Relaxed structures: WMoS3Se

One point defect at a time was put into WMoS3Se: Se-on-S antisite (site 2 of 3); Mo vacancy; Mo interstitial. The perfect cell has 36 atoms. Its lattice was held, and the atoms relaxed.

WMoS3Se (Cm), relaxed in rVV10:
{"group": "Cm", "cell": {"a": 12.752, "b": 3.251, "c": 5.629, "beta": 98.25}, "sites": [["Mo", "2a", 0.498, 0.5, 0.0011], ["S", "2a", 0.1219, 0, 0.3735], ["S", "2a", 0.3728, 0.5, 0.2934], ["S", "2a", 0.3756, 0, 0.7913], ["Se", "2a", 0.1358, 0.5, 0.8773], ["W", "2a", 0.4979, 0, 0.4973]]}

A neutral Se-on-S antisite (site 2 of 3) in WMoS3Se (Cm), 36-atom cell, relaxed in r2SCAN+D3(BJ):
36
Lattice="5.574 -4.8027 5.4674 -5.574 -4.8027 -5.4674 7.1142 -4.8027 -5.5145" pbc="T T T"
Se 2.947 -9.605 -8.918
W 1.134 -7.987 -8.239
S 5.707 -12.808 -6.654
S 5.707 -6.403 -6.654
S 5.705 -9.605 -6.648
S -0.639 -8.005 -6.63
Se 2.557 -7.996 -6.158
Mo 7.086 -11.206 -5.509
Mo 7.086 -8.005 -5.509
Mo 0.735 -6.401 -5.484
S 5.287 -11.208 -3.897
S 5.287 -8.003 -3.897
S -1.06 -6.405 -3.874
S 5.327 -4.803 -3.893
S 8.357 -11.193 -3.47
S 8.357 -8.018 -3.47
S 2.009 -9.605 -3.448
S 2.007 -6.4 -3.448
S 2.007 -3.206 -3.448
W 6.696 -9.605 -2.783
W 0.354 -8.003 -2.764
W 6.708 -6.422 -2.771
W 0.351 -4.803 -2.76
S 4.929 -9.605 -1.163
S 4.935 -6.403 -1.162
Se 8.129 -9.605 -0.705
Se 1.794 -7.995 -0.699
Se 8.131 -6.412 -0.69
Se 1.788 -4.803 -0.686
Se 1.794 -1.61 -0.699
Mo 6.309 -8.007 -0.017
Mo 6.314 -4.803 -0.017
S 4.514 -8.003 1.593
S 4.514 -4.803 1.592
W 5.928 -6.405 2.704
Mo 5.559 -4.803 5.452

A neutral Se-on-S antisite (site 2 of 3) in WMoS3Se (Cm), 36-atom cell, relaxed in rVV10:
36
Lattice="5.5954 -4.8767 5.5433 -5.5954 -4.8767 -5.5433 7.1564 -4.8767 -5.6063" pbc="T T T"
Se 2.994 -9.753 -9.054
W 1.146 -8.109 -8.365
S 5.728 -13.004 -6.764
S 5.728 -9.753 -6.757
S 5.728 -6.502 -6.764
S -0.65 -8.128 -6.73
Se 2.6 -8.12 -6.251
Mo 7.126 -11.379 -5.601
Mo 7.126 -8.128 -5.601
Mo 0.743 -6.5 -5.567
S 5.299 -11.38 -3.964
S 5.299 -8.127 -3.964
S 5.341 -4.877 -3.96
S -1.078 -6.504 -3.933
S 8.415 -11.366 -3.532
S 2.037 -9.753 -3.501
S 8.415 -8.141 -3.532
S 2.035 -6.498 -3.502
S 2.035 -3.255 -3.502
W 6.73 -9.753 -2.834
W 0.357 -8.127 -2.807
W 6.742 -6.521 -2.822
W 0.355 -4.877 -2.803
S 4.94 -9.753 -1.189
S 4.946 -6.502 -1.187
Se 8.194 -9.753 -0.722
Se 1.827 -8.118 -0.709
Se 8.195 -6.511 -0.707
Se 1.821 -4.877 -0.696
Se 1.827 -1.635 -0.709
Mo 12.734 -9.753 -0.079
Mo 6.339 -8.13 -0.024
Mo 6.343 -4.877 -0.024
S 4.518 -8.126 1.611
S 4.517 -4.877 1.609
W 5.953 -6.503 2.736

A neutral Mo vacancy in WMoS3Se (Cm), 36-atom cell, relaxed in r2SCAN+D3(BJ):
35
Lattice="5.574 -4.8027 5.4674 -5.574 -4.8027 -5.4674 7.1142 -4.8027 -5.5145" pbc="T T T"
S 2.822 -9.605 -8.835
W 1.15 -8.047 -8.213
S 5.681 -12.742 -6.721
S 5.725 -9.605 -6.658
S 5.681 -6.469 -6.721
S -0.626 -7.992 -6.609
Se 2.574 -8.011 -6.128
Mo 0.767 -6.388 -5.495
S 5.333 -11.233 -3.904
S 5.333 -7.978 -3.904
S -1.052 -6.36 -3.923
S 5.34 -4.803 -3.865
S 8.373 -11.238 -3.487
S 8.373 -7.973 -3.487
S 1.942 -9.605 -3.395
S 2.013 -6.407 -3.441
S 2.013 -3.198 -3.441
W 6.739 -9.605 -2.799
W 0.293 -7.954 -2.757
W 0.366 -4.803 -2.772
W 6.724 -6.361 -2.746
S 4.963 -9.605 -1.197
S 4.948 -6.417 -1.141
Se 8.176 -9.605 -0.721
Se 1.736 -8.073 -0.672
Se 8.148 -6.397 -0.66
Se 1.803 -4.803 -0.697
Se 1.736 -1.532 -0.672
Mo 6.341 -8.02 -0.027
Mo -0.01 -6.424 -0.028
Mo 6.305 -4.803 0.011
Mo -0.01 -3.181 -0.028
S 4.522 -8.048 1.545
S 4.486 -4.803 1.611
W 5.867 -6.454 2.711

A neutral Mo vacancy in WMoS3Se (Cm), 36-atom cell, relaxed in rVV10:
35
Lattice="5.5954 -4.8767 5.5433 -5.5954 -4.8767 -5.5433 7.1564 -4.8767 -5.6063" pbc="T T T"
S 2.837 -9.753 -8.997
W 1.151 -8.17 -8.347
S 5.724 -12.96 -6.813
S 5.75 -9.753 -6.768
S 5.724 -6.547 -6.813
S -0.638 -8.112 -6.707
Se 2.615 -8.133 -6.233
Mo 0.775 -6.486 -5.577
S 5.338 -11.401 -3.972
S 5.338 -8.105 -3.972
S -1.067 -6.463 -3.974
S 5.326 -4.877 -3.92
S 8.425 -11.409 -3.547
S 1.98 -9.753 -3.459
S 8.425 -8.098 -3.547
S 2.043 -6.506 -3.496
S 2.043 -3.248 -3.496
W 6.768 -9.753 -2.85
W 0.306 -8.083 -2.799
W 6.746 -6.46 -2.804
W 0.374 -4.877 -2.813
S 4.973 -9.753 -1.218
S 4.957 -6.518 -1.163
Se 8.24 -9.753 -0.74
Se 1.784 -8.191 -0.684
Se 8.211 -6.498 -0.689
Se 1.838 -4.877 -0.703
Se 1.784 -1.563 -0.684
Mo 6.371 -8.144 -0.034
Mo -0.015 -6.527 -0.026
Mo 6.336 -4.877 0
Mo -0.015 -3.227 -0.026
S 4.528 -8.167 1.569
S 4.494 -4.877 1.626
W 5.901 -6.547 2.744

A neutral Mo interstitial in WMoS3Se (Cm), 36-atom cell, relaxed in r2SCAN+D3(BJ):
37
Lattice="5.574 -4.8027 5.4674 -5.574 -4.8027 -5.4674 7.1142 -4.8027 -5.5145" pbc="T T T"
Mo 1.549 -9.605 -10.955
S 2.738 -9.605 -8.91
W 1.111 -7.979 -8.249
S 5.704 -9.605 -6.69
S 5.723 -12.843 -6.648
S -0.626 -8.002 -6.612
S 5.723 -6.368 -6.648
Se 2.588 -8.01 -6.19
Mo 7.057 -11.193 -5.499
Mo 7.057 -8.018 -5.499
Mo 0.789 -6.411 -5.489
Mo -2.666 -4.803 -4.854
S 5.257 -11.2 -3.9
S 5.257 -8.01 -3.9
S -1.011 -6.356 -3.885
S 5.298 -4.803 -3.904
S 8.341 -11.199 -3.476
S 8.341 -8.012 -3.476
S 2.03 -9.605 -3.446
S 2.035 -6.43 -3.442
S 2.035 -3.175 -3.442
W 6.682 -9.605 -2.789
W 0.334 -8.047 -2.794
W 6.685 -6.429 -2.781
W 0.426 -4.803 -2.725
S 4.944 -9.605 -1.109
S 4.948 -6.407 -1.144
Se 8.162 -9.605 -0.729
Se 1.869 -7.873 -0.734
Se 8.162 -6.398 -0.723
Se 1.869 -1.733 -0.734
Se 1.795 -4.803 -0.646
Mo 6.363 -7.997 -0.022
Mo 6.336 -4.803 -0.022
S 4.563 -8.052 1.582
S 4.503 -4.803 1.557
W 5.908 -6.361 2.673

A neutral Mo interstitial in WMoS3Se (Cm), 36-atom cell, relaxed in rVV10:
37
Lattice="5.5954 -4.8767 5.5433 -5.5954 -4.8767 -5.5433 7.1564 -4.8767 -5.6063" pbc="T T T"
Mo 1.561 -9.753 -11.124
S 2.763 -9.753 -9.038
W 1.117 -8.097 -8.377
S 5.742 -13.04 -6.76
S 5.723 -9.753 -6.805
S 5.742 -6.466 -6.76
S -0.635 -8.125 -6.709
Se 2.634 -8.133 -6.288
Mo 7.088 -11.364 -5.588
Mo 7.088 -8.143 -5.588
Mo 0.806 -6.512 -5.572
Mo -2.672 -4.877 -4.926
S 5.262 -11.37 -3.965
S 5.262 -8.137 -3.965
S 5.304 -4.877 -3.97
S -1.016 -6.46 -3.94
S 8.398 -11.372 -3.539
S 2.063 -9.753 -3.498
S 8.398 -8.135 -3.539
S 2.068 -6.531 -3.495
S 2.068 -3.223 -3.495
W 6.717 -9.753 -2.842
W 0.338 -8.178 -2.838
W 6.712 -6.533 -2.833
W 0.436 -4.877 -2.766
S 4.96 -6.506 -1.166
S 4.967 -9.753 -1.13
Se 1.902 -7.983 -0.75
Se 1.902 -1.77 -0.75
Se 8.233 -9.753 -0.749
Se 8.23 -6.497 -0.745
Se 1.824 -4.877 -0.651
Mo 6.402 -8.118 -0.029
Mo 6.369 -4.877 -0.029
S 4.58 -8.17 1.603
S 4.504 -4.877 1.571
W 5.934 -6.453 2.706
